CaSnCdO3 (P4mm)

This crystal was built from MgSnZnO3 (P4mm; itself made from SnO by substitution) by replacing Mg by Ca, then replacing Zn by Cd.

Method
VASP relaxed the cell in rev-vdW-DF2, with PBE PAW potentials (O, Ca_sv, Cd, Sn_d), a 520 eV cutoff, Gaussian smearing of 0.1 eV. That geometry also served for the hybrid HSE06 (VASP) and r2SCAN (VASP).

Computing times, on virtual CPUs of a shared server
Method | k-points | One run
rev-vdW-DF2 (VASP) | 9×9×3 | 2.5 min on 8 CPUs
r2SCAN (VASP) | 9×9×3 | 6 min on 4 CPUs
HSE06 (VASP) | 5×5×2 | 14 min on 16 CPUs
One run is the wall time to compute the 12-atom cell from scratch, at fixed geometry with those k-points, plus any analysis of its bands, orbitals and charges, which differs between methods.

A machine-learned potential finds that this structure, once disturbed, distorts and gains at least 116 meV per atom. The HSE06 k-mesh misses a band edge, which was reached by a step of 0.20 eV along the rev-vdW-DF2 bands.

Structure
The crystal is tetragonal (P4mm). Its primitive cell in JSON:
{"lattice_angstrom": [[4.1172, 0.0, 0.0], [0.0, 4.1172, 0.0], [0.0, 0.0, 11.5697]], "species": ["O", "O", "O", "O", "O", "O", "Ca", "Ca", "Cd", "Cd", "Sn", "Sn"], "fractional": [[0.5, 0.0, 0.98], [0.0, 0.5, 0.98], [0.5, 0.0, 0.3301], [0.0, 0.5, 0.3301], [0.5, 0.0, 0.7001], [0.0, 0.5, 0.7001], [0.5, 0.5, 0.6118], [0.5, 0.5, 0.8904], [0.5, 0.5, 0.2478], [0.0, 0.0, 0.7594], [0.0, 0.0, 0.0607], [0.0, 0.0, 0.4096]]}

Properties
Property | Method and value
Band gap (eV) | rev-vdW-DF2 gives 0.16, HSE06 gives 1.07, r2SCAN gives 0.35
Formation energy (eV/atom) | rev-vdW-DF2 gives −1.692
Volume per atom (Å³) | rev-vdW-DF2 gives 16.34
Harmonic-mean electron mass (m_e) | r2SCAN gives 0.419
Harmonic-mean hole mass (m_e) | r2SCAN gives 1.20